Relaxed structures: HgIn2PbCl4

In HgIn2PbCl4, every In atom was replaced by Al, Ga or Tl. Each began in the structure of HgIn2PbCl4, and the atoms and the lattice relaxed within its symmetry.

HgIn2PbCl4 (C2/m), relaxed in SOGGA (VASP):
{"group": "C2/m", "cell": {"a": 12.493, "b": 4.342, "c": 8.802, "beta": 112.28}, "sites": [["Cl", "4i", 0.1296, 0.5, 0.9398], ["Cl", "4i", 0.1649, 0, 0.3291], ["Hg", "2d", 0, 0.5, 0.5], ["In", "4i", 0.1813, 0, 0.6913], ["Pb", "2a", 0, 0, 0]]}

HgIn2PbCl4 (C2/m), relaxed in PBE0+SOC (our DFT code):
{"group": "C2/m", "cell": {"a": 13.961, "b": 4.357, "c": 9.182, "beta": 113.95}, "sites": [["Cl", "4i", 0.1211, 0.5, 0.9472], ["Cl", "4i", 0.161, 0, 0.322], ["Hg", "2d", 0, 0.5, 0.5], ["In", "4i", 0.2005, 0, 0.7005], ["Pb", "2a", 0, 0, 0]]}

HgIn2PbCl4 (C2/m), relaxed in LDA (CP2K):
{"group": "C2/m", "cell": {"a": 12.222, "b": 4.29, "c": 8.704, "beta": 112.13}, "sites": [["Cl", "4i", 0.1314, 0.5, 0.939], ["Cl", "4i", 0.1627, 0, 0.3302], ["Hg", "2d", 0, 0.5, 0.5], ["In", "4i", 0.181, 0, 0.6918], ["Pb", "2a", 0, 0, 0]]}

HgAl2PbCl4 (C2/m), unstable to distortion according to a learned potential, relaxed in PBEsol (our DFT code):
{"group": "C2/m", "cell": {"a": 11.789, "b": 3.221, "c": 11.804, "beta": 117.54}, "sites": [["Al", "4i", 0.1955, 0, 0.6488], ["Cl", "4i", 0.1453, 0, 0.3344], ["Cl", "4i", 0.237, 0, 0.8507], ["Hg", "2d", 0, 0.5, 0.5], ["Pb", "2a", 0, 0, 0]]}

HgGa2PbCl4 (C2/m), relaxed in PBEsol (our DFT code):
{"group": "C2/m", "cell": {"a": 12.545, "b": 4.192, "c": 8.607, "beta": 112.21}, "sites": [["Cl", "4i", 0.131, 0.5, 0.9316], ["Cl", "4i", 0.1732, 0, 0.3324], ["Ga", "4i", 0.1846, 0, 0.6822], ["Hg", "2d", 0, 0.5, 0.5], ["Pb", "2a", 0, 0, 0]]}

HgGa2PbCl4 (C2/m), relaxed in HSE06 (our DFT code):
{"group": "C2/m", "cell": {"a": 13.788, "b": 4.278, "c": 8.991, "beta": 113.96}, "sites": [["Cl", "4i", 0.1262, 0.5, 0.9507], ["Cl", "4i", 0.168, 0, 0.3253], ["Ga", "4i", 0.2094, 0, 0.7045], ["Hg", "2d", 0, 0.5, 0.5], ["Pb", "2a", 0, 0, 0]]}

HgTl2PbCl4 (C2/m), relaxed in PBEsol (our DFT code):
{"group": "C2/m", "cell": {"a": 13.198, "b": 4.31, "c": 8.894, "beta": 111.25}, "sites": [["Cl", "4i", 0.1254, 0.5, 0.9365], ["Cl", "4i", 0.1515, 0, 0.3242], ["Hg", "2d", 0, 0.5, 0.5], ["Pb", "2a", 0, 0, 0], ["Tl", "4i", 0.1953, 0, 0.7016]]}

HgTl2PbCl4 (C2/m), relaxed in SOGGA (VASP):
{"group": "C2/m", "cell": {"a": 12.95, "b": 4.307, "c": 8.87, "beta": 111.08}, "sites": [["Cl", "4i", 0.1268, 0.5, 0.9364], ["Cl", "4i", 0.1515, 0, 0.3247], ["Hg", "2d", 0, 0.5, 0.5], ["Pb", "2a", 0, 0, 0], ["Tl", "4i", 0.193, 0, 0.7009]]}

HgTl2PbCl4 (C2/m), relaxed in PBE0+SOC (our DFT code):
{"group": "C2/m", "cell": {"a": 14.231, "b": 4.379, "c": 9.093, "beta": 112.07}, "sites": [["Cl", "4i", 0.1173, 0.5, 0.9388], ["Cl", "4i", 0.1519, 0, 0.3185], ["Hg", "2d", 0, 0.5, 0.5], ["Pb", "2a", 0, 0, 0], ["Tl", "4i", 0.2071, 0, 0.7084]]}

HgTl2PbCl4 (C2/m), relaxed in HSE06 (our DFT code):
{"group": "C2/m", "cell": {"a": 14.365, "b": 4.397, "c": 9.098, "beta": 111.89}, "sites": [["Cl", "4i", 0.1162, 0.5, 0.9383], ["Cl", "4i", 0.151, 0, 0.3177], ["Hg", "2d", 0, 0.5, 0.5], ["Pb", "2a", 0, 0, 0], ["Tl", "4i", 0.2089, 0, 0.7097]]}

HgTl2PbCl4 (C2/m), relaxed in LDA (CP2K):
{"group": "C2/m", "cell": {"a": 12.383, "b": 4.295, "c": 8.778, "beta": 110.6}, "sites": [["Cl", "4i", 0.1302, 0.5, 0.9364], ["Cl", "4i", 0.1487, 0, 0.3262], ["Hg", "2d", 0, 0.5, 0.5], ["Pb", "2a", 0, 0, 0], ["Tl", "4i", 0.19, 0, 0.7005]]}

HgAl2PbCl4 (C2/m), held on the lattice of HgIn2PbCl4, relaxed in r2SCAN (our DFT code):
{"group": "C2/m", "cell": {"a": 13.212, "b": 4.378, "c": 9.033, "beta": 112.93}, "sites": [["Al", "4i", 0.1161, 0, 0.5287], ["Cl", "4i", 0.0952, 0.5, 0.8904], ["Cl", "4i", 0.176, 0, 0.3282], ["Hg", "2d", 0, 0.5, 0.5], ["Pb", "2a", 0, 0, 0]]}

HgAl2PbCl4 (C2/m), held on the lattice of HgIn2PbCl4, relaxed in PBEsol (our DFT code):
{"group": "C2/m", "cell": {"a": 12.802, "b": 4.324, "c": 8.877, "beta": 112.71}, "sites": [["Al", "4i", 0.1269, 0, 0.5488], ["Cl", "4i", 0.0986, 0.5, 0.8899], ["Cl", "4i", 0.1814, 0, 0.3301], ["Hg", "2d", 0, 0.5, 0.5], ["Pb", "2a", 0, 0, 0]]}

HgAl2PbCl4 (C2/m), held on the lattice of HgIn2PbCl4, relaxed in HSE06 (our DFT code):
{"group": "C2/m", "cell": {"a": 14.103, "b": 4.364, "c": 9.212, "beta": 114.07}, "sites": [["Al", "4i", 0.1086, 0, 0.5035], ["Cl", "4i", 0.0814, 0.5, 0.8809], ["Cl", "4i", 0.1768, 0, 0.3233], ["Hg", "2d", 0, 0.5, 0.5], ["Pb", "2a", 0, 0, 0]]}
